Trigonal As5SbSe2Te7 from first principles

As5SbSe2Te7 was built from Bi5SbSe2Te7 (P3m1; itself made from Bi2Te3 by substitution) by replacing Bi by As.

We optimised the atoms and lattice with plane-wave r2SCAN+D3(BJ) in our DFT code, keeping the symmetry. We then ran LDA (GPAW) on the result. For comparison we relaxed it with rVV10 (our DFT code).

Computing times, on virtual CPUs of a shared Intel Xeon (Granite Rapids) server
Method | k-points | One run
r2SCAN+D3(BJ) (our DFT code) | 9×9×1 | 3.3 min on 2 CPUs
r2SCAN+D3(BJ) (VASP) | 9×9×1 | not given
rVV10 (our DFT code) | 9×9×1 | 2.6 min on 2 CPUs
LDA (GPAW) | 9×9×1 | not given
r2SCAN+rVV10 (our DFT code) | 9×9×1 | 2.3 min on 2 CPUs
HSEsol (VASP) | 5×5×1 | not given
One run is the wall time to compute the 15-atom cell from scratch, at fixed geometry with those k-points, plus any analysis of its bands, orbitals and charges, which differs between methods.

Spin-orbit coupling is left out of the properties listed below, though the crystal holds Te.

Method | Band gap (eV) | Formation energy (eV/atom) | Volume per atom (Å³)
r2SCAN+D3(BJ) | 0.15 | −0.019 | 27.53
rVV10 | 0.04 | −0.030 | 28.99
LDA | 0.06 | n/a | n/a

The r2SCAN+D3(BJ) gap is so narrow that the bands may be crossed or inverted.

Trigonal, P3m1 (No. 156), with a = 4.026 Å, c = 29.417 Å
Se 1a (0, 0, 0.0035), 1c (2/3, 1/3, 0.1044)
Sb 1b (1/3, 2/3, 0.2615)
Te 1a (0, 0, 0.7876), 1a (0, 0, 0.2003), 1c (2/3, 1/3, 0.3331), 1c (2/3, 1/3, 0.5537), 1b (1/3, 2/3, 0.4494), 1b (1/3, 2/3, 0.6708), 1b (1/3, 2/3, 0.8931)
As 1a (0, 0, 0.6078), 1a (0, 0, 0.3956), 1c (2/3, 1/3, 0.9472), 1c (2/3, 1/3, 0.7335), 1b (1/3, 2/3, 0.0586)

Sb has 6 Te at 2.94 to 3.14 Å.